Relaxed structures: KLiH2S2

In KLiH2S2 at 8 GPa, every Li atom was replaced by Cu, Ag or Hg. Each began in the structure of KLiH2S2, and the atoms and the lattice relaxed at 8 GPa within its symmetry.

KCuH2S2 (P-4m2), at 8 GPa, relaxed in PBEsol (VASP):
{"group": "P-4m2", "cell": {"a": 4.905, "c": 3.412}, "sites": [["Cu", "1a", 0, 0, 0], ["H", "2g", 0, 0.5, 0.7167], ["K", "1b", 0.5, 0.5, 0], ["S", "2g", 0, 0.5, 0.3182]]}

KAgH2S2 (P-4m2), at 8 GPa, relaxed in PBEsol (VASP):
{"group": "P-4m2", "cell": {"a": 5.049, "c": 3.413}, "sites": [["Ag", "1a", 0, 0, 0], ["H", "2g", 0, 0.5, 0.7249], ["K", "1b", 0.5, 0.5, 0], ["S", "2g", 0, 0.5, 0.3273]]}

KHgH2S2 (P-4m2), at 8 GPa, relaxed in PBEsol (VASP):
{"group": "P-4m2", "cell": {"a": 5.228, "c": 3.399}, "sites": [["H", "2g", 0, 0.5, 0.7689], ["Hg", "1a", 0, 0, 0], ["K", "1b", 0.5, 0.5, 0], ["S", "2g", 0, 0.5, 0.3683]]}
